Crystal record: MgZnCd2Te2Se2 (Cm)

This crystal was modelled from MgCdTe2 (Cm) by replacing 50% of the Mg by Zn in an ordered pattern, then replacing 50% of the Te by Se in an ordered pattern.

Our DFT code relaxed the cell in r2SCAN, with our DFT code's soft PAW datasets, plane waves to 500 eV, Gaussian smearing of 0.02 eV. That geometry also served for the hybrid HSE06 (our DFT code). A copy was also relaxed with PBEsol (our DFT code).

Computing times, on virtual CPUs of a shared AMD EPYC server
Method | k-points | One run
r2SCAN (our DFT code) | 6×6×4 | 2 min on 1 CPU
PBEsol (our DFT code) | 6×6×4 | 82 s on 1 CPU
LAK (VASP) | 6×6×4 | not given
HSE06 (our DFT code) | 4×4×2 | 80 s on 2 CPUs
DD-RSH-CAM (our DFT code) | 4×4×2 | 3.4 min on 2 CPUs
One run is the wall time to compute the 8-atom cell from scratch, at fixed geometry with those k-points, plus any analysis of its bands, orbitals and charges, which differs between methods. One run of DD-RSH-CAM (our DFT code) leaves out the run for its permittivity.

Spin-orbit coupling is left out of the properties listed below, though the crystal holds Te.

{"space_group": "Cm (No. 8)", "abc_angstrom": [14.626, 4.368, 7.581], "angles": [90, 100.2, 90], "sites": [["Zn", "2a", 0.0074, 0, 0.0135], ["Mg", "2a", 0.2582, 0, 0.7397], ["Cd", "2a", 0.4926, 0, 0.4843], ["Cd", "2a", 0.7417, 0, 0.2535], ["Te", "2a", 0.065, 0, 0.7002], ["Se", "2a", 0.3074, 0, 0.4344], ["Se", "2a", 0.557, 0, 0.1744], ["Te", "2a", 0.8244, 0, 0.945]]}

Property | r2SCAN | HSE06 | PBEsol
Band gap (eV) | 1.34 | 1.74 | 0.79
Formation energy (eV/atom) | −0.785 | n/a | −0.588
Volume per atom (Å³) | 29.79 | n/a | 29.14
Mean static permittivity | 9.7 | n/a | n/a
Bulk modulus (GPa) | n/a | n/a | 47
Harmonic-mean electron mass (m_e) | 0.129 | n/a | 0.089

In r2SCAN the gap is direct; the valence edge is mainly Te p and Se p. mBEEF in the program VASP has no result, as its relaxation didn't settle in 14 steps.

At 0 K, r2SCAN finds no imaginary vibration at the zone centre. Its r2SCAN energy of mixing from MgZnCd2Te4 and MgZnCd2Se4 in the Cm structure is +30 meV/atom.